Relaxed structures: Ga4AlP5

Films of Ga4AlP5 with (100) faces were cut to different thicknesses. Each has the bulk's composition, and bare surfaces. Indices refer to the conventional cell of the ordered crystal (I-4m2). On the cubic axes of the simpler crystal in which Al and Ga aren't told apart, (100) is of the type {110}. The in-plane lattice was held at the bulk's, and all atoms relaxed.

Ga4AlP5 (I-4m2), relaxed in PBEsol (VASP):
{"group": "I-4m2", "cell": {"a": 3.85, "c": 27.196}, "sites": [["Al", "2b", 0, 0, 0.5], ["Ga", "4e", 0, 0, 0.1004], ["Ga", "4e", 0, 0, 0.2999], ["P", "2d", 0, 0.5, 0.75], ["P", "4f", 0, 0.5, 0.1503], ["P", "4f", 0, 0.5, 0.5503]]}

The (100) surface of Ga4AlP5 (I-4m2), 3.9 Å film, relaxed in PBEsol (VASP):
20
Lattice="3.8504 0 0 0 27.1958 0 0 0 14.9253" pbc="T T F"
P 0 26.137 6.047
P 0 14.96 6.207
P 0 9.946 6.404
P 0 20.667 6.419
P 0 4.149 6.47
Ga 1.925 15.942 7.06
Al 1.925 26.969 7.06
Ga 1.925 5.153 7.273
Ga 1.925 21.633 7.266
Ga 1.925 10.819 7.376
Ga 0 24.417 7.549
Ga 0 8.035 7.659
Ga 0 18.751 7.652
Ga 0 2.344 7.866
Al 0 13.372 7.865
P 1.925 7.069 8.506
P 1.925 17.747 8.456
P 1.925 23.543 8.521
P 1.925 1.362 8.718
P 1.925 12.539 8.878

The (100) surface of Ga4AlP5 (I-4m2), 5.8 Å film, relaxed in PBEsol (VASP):
30
Lattice="3.8504 0 0 0 27.1958 0 0 0 16.8505" pbc="T T F"
P 0 4.053 6.29
P 0 9.482 6.293
P 0 14.96 6.306
P 0 20.407 6.291
P 0 25.828 6.283
Ga 1.925 5.224 6.846
Ga 1.925 21.581 6.847
Al 1.925 26.995 6.836
Ga 1.925 10.653 6.853
Ga 1.925 16.123 6.873
P 1.925 1.547 8.425
Ga 0 2.948 8.425
P 1.925 6.971 8.425
Ga 0 8.371 8.425
P 1.925 12.411 8.425
Al 0 13.82 8.425
P 1.925 17.897 8.425
Ga 0 19.299 8.425
P 1.925 23.328 8.425
Ga 0 24.73 8.425
Ga 1.925 5.224 10.004
Ga 1.925 10.653 9.997
Ga 1.925 16.123 9.978
Ga 1.925 21.581 10.003
Al 1.925 26.995 10.015
P 0 14.96 10.544
P 0 4.053 10.56
P 0 9.482 10.558
P 0 20.407 10.56
P 0 25.828 10.568

The (100) surface of Ga4AlP5 (I-4m2), 7.7 Å film, relaxed in PBEsol (VASP):
40
Lattice="3.8504 0 0 0 27.1958 0 0 0 18.7758" pbc="T T F"
P 0 4.049 6.312
P 0 9.487 6.278
P 0 14.965 6.252
P 0 20.404 6.274
P 0 25.823 6.29
Ga 1.925 10.607 6.94
Ga 1.925 16.067 6.933
Ga 1.925 21.518 6.945
Ga 1.925 5.172 6.967
Al 1.925 26.926 6.973
Ga 0 8.289 8.315
Al 0 13.74 8.272
Ga 0 19.184 8.298
Ga 0 24.618 8.321
Ga 0 2.855 8.351
P 1.925 17.82 8.447
P 1.925 1.487 8.506
P 1.925 6.926 8.481
P 1.925 12.367 8.451
P 1.925 23.253 8.481
P 0 4.222 10.328
P 0 9.655 10.295
P 0 15.085 10.27
P 0 20.524 10.295
P 0 25.965 10.325
Ga 1.925 16.453 10.425
Al 1.925 0.142 10.503
Ga 1.925 5.586 10.478
Ga 1.925 11.02 10.455
Ga 1.925 21.887 10.46
Ga 0 2.469 11.843
Ga 0 7.92 11.831
Al 0 13.329 11.803
Ga 0 18.77 11.809
Ga 0 24.205 11.836
P 1.925 1.367 12.524
P 1.925 6.806 12.501
P 1.925 12.225 12.486
P 1.925 17.647 12.464
P 1.925 23.084 12.498
